Relaxed structures: Hg5Se4Te

A uniaxial stress strained Hg5Se4Te along [0001]. Positive strain is tensile. Indices refer to the conventional cell of the ordered crystal (R3m). On the cubic axes of the simpler crystal in which Se and Te aren't told apart, [0001] is of the type <111>. The atoms and the rest of the lattice relaxed, so that the only stress is the imposed one.

Hg5Se4Te (R3m), relaxed in r2SCAN+D3(BJ)-ATM (our DFT code):
{"group": "R3m", "cell": {"a": 4.409, "c": 54.014}, "sites": [["Hg", "3a", 0, 0, 0.0001], ["Hg", "3a", 0, 0, 0.2029], ["Hg", "3a", 0, 0, 0.3985], ["Hg", "3a", 0, 0, 0.6018], ["Hg", "3a", 0, 0, 0.7965], ["Se", "3a", 0, 0, 0.3491], ["Se", "3a", 0, 0, 0.5522], ["Se", "3a", 0, 0, 0.7476], ["Se", "3a", 0, 0, 0.9507], ["Te", "3a", 0, 0, 0.1506]]}

Hg5Se4Te (R3m), -2.4% uniaxial strain along [0001], relaxed in r2SCAN (our DFT code):
{"group": "R3m", "cell": {"a": 4.461, "c": 52.949}, "sites": [["Hg", "3a", 0, 0, 0.0006], ["Hg", "3a", 0, 0, 0.2035], ["Hg", "3a", 0, 0, 0.399], ["Hg", "3a", 0, 0, 0.6023], ["Hg", "3a", 0, 0, 0.797], ["Se", "3a", 0, 0, 0.3485], ["Se", "3a", 0, 0, 0.5518], ["Se", "3a", 0, 0, 0.747], ["Se", "3a", 0, 0, 0.9502], ["Te", "3a", 0, 0, 0.1501]]}

Hg5Se4Te (R3m), -2.4% uniaxial strain along [0001], relaxed in PBEsol (our DFT code):
{"group": "R3m", "cell": {"a": 4.423, "c": 52.514}, "sites": [["Hg", "3a", 0, 0, 0.0006], ["Hg", "3a", 0, 0, 0.2034], ["Hg", "3a", 0, 0, 0.399], ["Hg", "3a", 0, 0, 0.6022], ["Hg", "3a", 0, 0, 0.797], ["Se", "3a", 0, 0, 0.3486], ["Se", "3a", 0, 0, 0.5517], ["Se", "3a", 0, 0, 0.7471], ["Se", "3a", 0, 0, 0.9502], ["Te", "3a", 0, 0, 0.1502]]}

Hg5Se4Te (R3m), -2.4% uniaxial strain along [0001], relaxed in r2SCAN+D3(BJ)-ATM (our DFT code):
{"group": "R3m", "cell": {"a": 4.443, "c": 52.716}, "sites": [["Hg", "3a", 0, 0, 0.203], ["Hg", "3a", 0, 0, 0.3976], ["Hg", "3a", 0, 0, 0.601], ["Hg", "3a", 0, 0, 0.7965], ["Hg", "3a", 0, 0, 0.9993], ["Se", "3a", 0, 0, 0.0499], ["Se", "3a", 0, 0, 0.2531], ["Se", "3a", 0, 0, 0.4482], ["Se", "3a", 0, 0, 0.6515], ["Te", "3a", 0, 0, 0.8498]]}

Hg5Se4Te (R3m), -2.4% uniaxial strain along [0001], relaxed in LDA (SIESTA):
{"group": "R3m", "cell": {"a": 4.406, "c": 52.026}, "sites": [["Hg", "3a", 0, 0, 0.203], ["Hg", "3a", 0, 0, 0.3974], ["Hg", "3a", 0, 0, 0.601], ["Hg", "3a", 0, 0, 0.7962], ["Hg", "3a", 0, 0, 0.9992], ["Se", "3a", 0, 0, 0.05], ["Se", "3a", 0, 0, 0.2534], ["Se", "3a", 0, 0, 0.4483], ["Se", "3a", 0, 0, 0.6517], ["Te", "3a", 0, 0, 0.8498]]}

Hg5Se4Te (R3m), -1.2% uniaxial strain along [0001], relaxed in r2SCAN (our DFT code):
{"group": "R3m", "cell": {"a": 4.445, "c": 53.6}, "sites": [["Hg", "3a", 0, 0, 0.2032], ["Hg", "3a", 0, 0, 0.398], ["Hg", "3a", 0, 0, 0.6013], ["Hg", "3a", 0, 0, 0.7968], ["Hg", "3a", 0, 0, 0.9997], ["Se", "3a", 0, 0, 0.0496], ["Se", "3a", 0, 0, 0.2527], ["Se", "3a", 0, 0, 0.448], ["Se", "3a", 0, 0, 0.6512], ["Te", "3a", 0, 0, 0.8496]]}

Hg5Se4Te (R3m), -1.2% uniaxial strain along [0001], relaxed in PBEsol (our DFT code):
{"group": "R3m", "cell": {"a": 4.406, "c": 53.16}, "sites": [["Hg", "3a", 0, 0, 0.2032], ["Hg", "3a", 0, 0, 0.398], ["Hg", "3a", 0, 0, 0.6012], ["Hg", "3a", 0, 0, 0.7968], ["Hg", "3a", 0, 0, 0.9997], ["Se", "3a", 0, 0, 0.0496], ["Se", "3a", 0, 0, 0.2526], ["Se", "3a", 0, 0, 0.448], ["Se", "3a", 0, 0, 0.6511], ["Te", "3a", 0, 0, 0.8496]]}

Hg5Se4Te (R3m), -1.2% uniaxial strain along [0001], relaxed in r2SCAN+D3(BJ)-ATM (our DFT code):
{"group": "R3m", "cell": {"a": 4.426, "c": 53.364}, "sites": [["Hg", "3a", 0, 0, 0.0004], ["Hg", "3a", 0, 0, 0.2032], ["Hg", "3a", 0, 0, 0.3987], ["Hg", "3a", 0, 0, 0.6021], ["Hg", "3a", 0, 0, 0.7967], ["Se", "3a", 0, 0, 0.3488], ["Se", "3a", 0, 0, 0.552], ["Se", "3a", 0, 0, 0.7472], ["Se", "3a", 0, 0, 0.9504], ["Te", "3a", 0, 0, 0.1504]]}

Hg5Se4Te (R3m), -1.2% uniaxial strain along [0001], relaxed in LDA (SIESTA):
{"group": "R3m", "cell": {"a": 4.388, "c": 52.666}, "sites": [["Hg", "3a", 0, 0, 0.0005], ["Hg", "3a", 0, 0, 0.2035], ["Hg", "3a", 0, 0, 0.3988], ["Hg", "3a", 0, 0, 0.6022], ["Hg", "3a", 0, 0, 0.7968], ["Se", "3a", 0, 0, 0.3486], ["Se", "3a", 0, 0, 0.552], ["Se", "3a", 0, 0, 0.747], ["Se", "3a", 0, 0, 0.9503], ["Te", "3a", 0, 0, 0.1504]]}

Hg5Se4Te (R3m), +1.2% uniaxial strain along [0001], relaxed in r2SCAN (our DFT code):
{"group": "R3m", "cell": {"a": 4.412, "c": 54.902}, "sites": [["Hg", "3a", 0, 0, 0.2027], ["Hg", "3a", 0, 0, 0.3983], ["Hg", "3a", 0, 0, 0.6015], ["Hg", "3a", 0, 0, 0.7963], ["Hg", "3a", 0, 0, 0.9998], ["Se", "3a", 0, 0, 0.3494], ["Se", "3a", 0, 0, 0.5524], ["Se", "3a", 0, 0, 0.7479], ["Se", "3a", 0, 0, 0.9509], ["Te", "3a", 0, 0, 0.1508]]}

Hg5Se4Te (R3m), +1.2% uniaxial strain along [0001], relaxed in PBEsol (our DFT code):
{"group": "R3m", "cell": {"a": 4.373, "c": 54.451}, "sites": [["Hg", "3a", 0, 0, 0.2027], ["Hg", "3a", 0, 0, 0.3983], ["Hg", "3a", 0, 0, 0.6015], ["Hg", "3a", 0, 0, 0.7963], ["Hg", "3a", 0, 0, 0.9999], ["Se", "3a", 0, 0, 0.3494], ["Se", "3a", 0, 0, 0.5524], ["Se", "3a", 0, 0, 0.7479], ["Se", "3a", 0, 0, 0.9509], ["Te", "3a", 0, 0, 0.1509]]}

Hg5Se4Te (R3m), +1.2% uniaxial strain along [0001], relaxed in r2SCAN+D3(BJ)-ATM (our DFT code):
{"group": "R3m", "cell": {"a": 4.392, "c": 54.66}, "sites": [["Hg", "3a", 0, 0, 0.0002], ["Hg", "3a", 0, 0, 0.2037], ["Hg", "3a", 0, 0, 0.3985], ["Hg", "3a", 0, 0, 0.6017], ["Hg", "3a", 0, 0, 0.7973], ["Se", "3a", 0, 0, 0.0491], ["Se", "3a", 0, 0, 0.2521], ["Se", "3a", 0, 0, 0.4475], ["Se", "3a", 0, 0, 0.6506], ["Te", "3a", 0, 0, 0.8491]]}

Hg5Se4Te (R3m), +1.2% uniaxial strain along [0001], relaxed in LDA (SIESTA):
{"group": "R3m", "cell": {"a": 4.351, "c": 53.945}, "sites": [["Hg", "3a", 0, 0, 0.2028], ["Hg", "3a", 0, 0, 0.3983], ["Hg", "3a", 0, 0, 0.6015], ["Hg", "3a", 0, 0, 0.7965], ["Hg", "3a", 0, 0, 0.9999], ["Se", "3a", 0, 0, 0.3493], ["Se", "3a", 0, 0, 0.5523], ["Se", "3a", 0, 0, 0.7478], ["Se", "3a", 0, 0, 0.9508], ["Te", "3a", 0, 0, 0.1509]]}

Hg5Se4Te (R3m), +2.4% uniaxial strain along [0001], relaxed in r2SCAN (our DFT code):
{"group": "R3m", "cell": {"a": 4.395, "c": 55.553}, "sites": [["Hg", "3a", 0, 0, 0.2024], ["Hg", "3a", 0, 0, 0.398], ["Hg", "3a", 0, 0, 0.6012], ["Hg", "3a", 0, 0, 0.7961], ["Hg", "3a", 0, 0, 0.9996], ["Se", "3a", 0, 0, 0.3496], ["Se", "3a", 0, 0, 0.5526], ["Se", "3a", 0, 0, 0.7482], ["Se", "3a", 0, 0, 0.9511], ["Te", "3a", 0, 0, 0.151]]}

Hg5Se4Te (R3m), +2.4% uniaxial strain along [0001], relaxed in PBEsol (our DFT code):
{"group": "R3m", "cell": {"a": 4.357, "c": 55.097}, "sites": [["Hg", "3a", 0, 0, 0.0004], ["Hg", "3a", 0, 0, 0.2039], ["Hg", "3a", 0, 0, 0.3988], ["Hg", "3a", 0, 0, 0.6019], ["Hg", "3a", 0, 0, 0.7976], ["Se", "3a", 0, 0, 0.0489], ["Se", "3a", 0, 0, 0.2518], ["Se", "3a", 0, 0, 0.4474], ["Se", "3a", 0, 0, 0.6504], ["Te", "3a", 0, 0, 0.849]]}

Hg5Se4Te (R3m), +2.4% uniaxial strain along [0001], relaxed in r2SCAN+D3(BJ)-ATM (our DFT code):
{"group": "R3m", "cell": {"a": 4.375, "c": 55.308}, "sites": [["Hg", "3a", 0, 0, 0.0004], ["Hg", "3a", 0, 0, 0.2039], ["Hg", "3a", 0, 0, 0.3988], ["Hg", "3a", 0, 0, 0.602], ["Hg", "3a", 0, 0, 0.7976], ["Se", "3a", 0, 0, 0.0489], ["Se", "3a", 0, 0, 0.2518], ["Se", "3a", 0, 0, 0.4473], ["Se", "3a", 0, 0, 0.6504], ["Te", "3a", 0, 0, 0.8489]]}

Hg5Se4Te (R3m), +2.4% uniaxial strain along [0001], relaxed in LDA (SIESTA):
{"group": "R3m", "cell": {"a": 4.331, "c": 54.585}, "sites": [["Hg", "3a", 0, 0, 0.2024], ["Hg", "3a", 0, 0, 0.3981], ["Hg", "3a", 0, 0, 0.6012], ["Hg", "3a", 0, 0, 0.7963], ["Hg", "3a", 0, 0, 0.9996], ["Se", "3a", 0, 0, 0.3496], ["Se", "3a", 0, 0, 0.5525], ["Se", "3a", 0, 0, 0.7482], ["Se", "3a", 0, 0, 0.951], ["Te", "3a", 0, 0, 0.1511]]}

Hg5Se4Te (R3m), +2.4% uniaxial strain along [0001], other dimensions held, relaxed in r2SCAN (our DFT code):
{"group": "R3m", "cell": {"a": 4.428, "c": 55.553}, "sites": [["Hg", "3a", 0, 0, 0.2025], ["Hg", "3a", 0, 0, 0.3982], ["Hg", "3a", 0, 0, 0.6013], ["Hg", "3a", 0, 0, 0.7963], ["Hg", "3a", 0, 0, 0.9997], ["Se", "3a", 0, 0, 0.3495], ["Se", "3a", 0, 0, 0.5525], ["Se", "3a", 0, 0, 0.7481], ["Se", "3a", 0, 0, 0.951], ["Te", "3a", 0, 0, 0.1508]]}

Hg5Se4Te (R3m), +2.4% uniaxial strain along [0001], other dimensions held, relaxed in PBEsol (our DFT code):
{"group": "R3m", "cell": {"a": 4.39, "c": 55.097}, "sites": [["Hg", "3a", 0, 0, 0.2025], ["Hg", "3a", 0, 0, 0.3982], ["Hg", "3a", 0, 0, 0.6013], ["Hg", "3a", 0, 0, 0.7963], ["Hg", "3a", 0, 0, 0.9997], ["Se", "3a", 0, 0, 0.3495], ["Se", "3a", 0, 0, 0.5525], ["Se", "3a", 0, 0, 0.7481], ["Se", "3a", 0, 0, 0.951], ["Te", "3a", 0, 0, 0.1509]]}

Hg5Se4Te (R3m), +2.4% uniaxial strain along [0001], other dimensions held, relaxed in r2SCAN+D3(BJ)-ATM (our DFT code):
{"group": "R3m", "cell": {"a": 4.409, "c": 55.308}, "sites": [["Hg", "3a", 0, 0, 0.2025], ["Hg", "3a", 0, 0, 0.3982], ["Hg", "3a", 0, 0, 0.6013], ["Hg", "3a", 0, 0, 0.7962], ["Hg", "3a", 0, 0, 0.9997], ["Se", "3a", 0, 0, 0.3495], ["Se", "3a", 0, 0, 0.5525], ["Se", "3a", 0, 0, 0.748], ["Se", "3a", 0, 0, 0.951], ["Te", "3a", 0, 0, 0.1509]]}

Hg5Se4Te (R3m), +2.4% uniaxial strain along [0001], other dimensions held, relaxed in LDA (SIESTA):
{"group": "R3m", "cell": {"a": 4.369, "c": 54.585}, "sites": [["Hg", "3a", 0, 0, 0.0002], ["Hg", "3a", 0, 0, 0.2035], ["Hg", "3a", 0, 0, 0.3987], ["Hg", "3a", 0, 0, 0.6017], ["Hg", "3a", 0, 0, 0.7975], ["Se", "3a", 0, 0, 0.0491], ["Se", "3a", 0, 0, 0.252], ["Se", "3a", 0, 0, 0.4477], ["Se", "3a", 0, 0, 0.6505], ["Te", "3a", 0, 0, 0.8491]]}
